Relaxed structures: Fe4CoGe2

In Fe4CoGe2, one Fe atom in 16 (next to 3 Co, 7 Fe and 4 Ge) was replaced by Al or Au. All runs used one cell of 28 atoms, in which the atoms and the lattice relaxed.

Fe4CoGe2 (R-3m), spin-polarized, relaxed in HSE06:
{"group": "R-3m", "cell": {"a": 4.127, "c": 18.708}, "sites": [["Co", "3a", 0, 0, 0], ["Fe", "6c", 0, 0, 0.1364], ["Fe", "6c", 0, 0, 0.426], ["Ge", "6c", 0, 0, 0.272]]}

Al substituting for Fe (next to 3 Co, 7 Fe and 4 Ge) in Fe4CoGe2 (R-3m), 1 in 16, spin-polarized, relaxed in r2SCAN:
{"group": "R3m", "cell": {"a": 8.134, "c": 17.908}, "sites": [["Al", "3a", 0, 0, 0.4392], ["Co", "3a", 0, 0, 0.9973], ["Co", "9b", 0.0122, 0.5061, 0.0023], ["Fe", "3a", 0, 0, 0.1357], ["Fe", "3a", 0, 0, 0.5774], ["Fe", "3a", 0, 0, 0.8616], ["Fe", "9b", 0.0003, 0.5002, 0.4318], ["Fe", "9b", 0.1671, 0.3341, 0.9015], ["Fe", "9b", 0.1686, 0.3372, 0.1966], ["Fe", "9b", 0.1706, 0.3411, 0.4703], ["Ge", "3a", 0, 0, 0.2717], ["Ge", "3a", 0, 0, 0.7207], ["Ge", "9b", 0.0108, 0.5054, 0.72], ["Ge", "9b", 0.1676, 0.3352, 0.6096]]}

Al substituting for Fe (next to 3 Co, 7 Fe and 4 Ge) in Fe4CoGe2 (R-3m), 1 in 16, spin-polarized, relaxed in PBEsol:
{"group": "R3m", "cell": {"a": 7.983, "c": 17.621}, "sites": [["Al", "3a", 0, 0, 0.4467], ["Co", "3a", 0, 0, 0.9971], ["Co", "9b", 0.0099, 0.505, 0.0004], ["Fe", "3a", 0, 0, 0.1383], ["Fe", "3a", 0, 0, 0.5833], ["Fe", "3a", 0, 0, 0.8592], ["Fe", "9b", 0.1673, 0.3345, 0.7607], ["Fe", "9b", 0.1674, 0.3348, 0.1918], ["Fe", "9b", 0.1676, 0.3351, 0.9027], ["Fe", "9b", 0.1708, 0.3416, 0.4743], ["Ge", "3a", 0, 0, 0.275], ["Ge", "3a", 0, 0, 0.7209], ["Ge", "9b", 0.0062, 0.5031, 0.7184], ["Ge", "9b", 0.1675, 0.3349, 0.6115]]}

Au substituting for Fe (next to 3 Co, 7 Fe and 4 Ge) in Fe4CoGe2 (R-3m), 1 in 16, spin-polarized, relaxed in r2SCAN:
{"group": "R3m", "cell": {"a": 8.158, "c": 18.054}, "sites": [["Au", "3a", 0, 0, 0.4354], ["Co", "3a", 0, 0, 0.9969], ["Co", "9b", 0.0092, 0.5046, 0.0011], ["Fe", "3a", 0, 0, 0.1355], ["Fe", "3a", 0, 0, 0.5814], ["Fe", "3a", 0, 0, 0.8622], ["Fe", "9b", 0.0004, 0.5002, 0.4319], ["Fe", "9b", 0.1673, 0.3345, 0.9014], ["Fe", "9b", 0.1683, 0.3366, 0.1969], ["Fe", "9b", 0.1747, 0.3494, 0.4713], ["Ge", "3a", 0, 0, 0.2704], ["Ge", "3a", 0, 0, 0.7223], ["Ge", "9b", 0.0144, 0.5072, 0.7195], ["Ge", "9b", 0.1676, 0.3352, 0.6099]]}

Au substituting for Fe (next to 3 Co, 7 Fe and 4 Ge) in Fe4CoGe2 (R-3m), 1 in 16, spin-polarized, relaxed in PBEsol:
{"group": "R3m", "cell": {"a": 8.023, "c": 17.736}, "sites": [["Au", "3a", 0, 0, 0.9348], ["Co", "3a", 0, 0, 0.4963], ["Co", "9b", 0.0044, 0.5022, 0.5007], ["Fe", "3a", 0, 0, 0.0811], ["Fe", "3a", 0, 0, 0.3605], ["Fe", "3a", 0, 0, 0.6373], ["Fe", "9b", 0.1668, 0.3336, 0.2622], ["Fe", "9b", 0.1671, 0.3342, 0.6929], ["Fe", "9b", 0.1676, 0.3352, 0.404], ["Fe", "9b", 0.1757, 0.3514, 0.9756], ["Ge", "3a", 0, 0, 0.2218], ["Ge", "3a", 0, 0, 0.7719], ["Ge", "9b", 0.0138, 0.5069, 0.218], ["Ge", "9b", 0.1669, 0.3338, 0.112]]}
